Relaxed structures: PdNi

The outermost plane of Pd on both faces of a (001) film of PdNi was replaced by Co, Cu or Pt. The film has 8 atoms in its cell. They relaxed, at the in-plane lattice that an earlier step gave it.

A (001) film of PdNi, about 9 Å thick ({311} on the underlying cubic axes), spin-polarized, relaxed in PBEsol (VASP):
8
Lattice="2.6631 0 0 -1.3315 4.3824 0 0 0 20.3705" pbc="T T F"
Pd 1.332 2.753 6.616
Ni 1.332 0.351 7.444
Ni 0 2.043 8.625
Pd 1.332 4.042 9.534
Pd 1.332 1.673 10.836
Ni 0 3.671 11.745
Ni 0 0.981 12.927
Pd 1.332 2.962 13.754

A (001) film of PdNi, about 9 Å thick ({311} on the underlying cubic axes), with Co for the outermost Pd, spin-polarized, relaxed in PBEsol (VASP):
8
Lattice="2.6631 0 0 -1.3315 4.3824 0 0 0 20.1369" pbc="T T F"
Co 1.332 2.969 6.892
Ni 1.332 0.535 7.221
Ni 0 2.044 8.572
Pd 1.332 4.062 9.335
Pd 1.332 1.653 10.802
Ni 0 3.671 11.565
Ni 0 0.797 12.916
Co 1.332 2.745 13.245

A (001) film of PdNi, about 9 Å thick ({311} on the underlying cubic axes), with Cu for the outermost Pd, spin-polarized, relaxed in PBEsol (VASP):
8
Lattice="2.6631 0 0 -1.3315 4.3824 0 0 0 20.1369" pbc="T T F"
Cu 1.332 2.828 6.678
Ni 1.332 0.386 7.361
Ni 0 2.053 8.502
Pd 1.332 4.043 9.407
Pd 1.332 1.671 10.73
Ni 0 3.662 11.635
Ni 0 0.946 12.776
Cu 1.332 2.886 13.459

A (001) film of PdNi, about 9 Å thick ({311} on the underlying cubic axes), with Pt for the outermost Pd, spin-polarized, relaxed in PBEsol (VASP):
8
Lattice="2.6631 0 0 -1.3315 4.3824 0 0 0 20.1369" pbc="T T F"
Pt 1.332 2.752 6.543
Ni 1.332 0.361 7.239
Ni 0 2.031 8.531
Pd 1.332 4.048 9.405
Pd 1.332 1.666 10.731
Ni 0 3.684 11.606
Ni 0 0.971 12.898
Pt 1.332 2.962 13.594
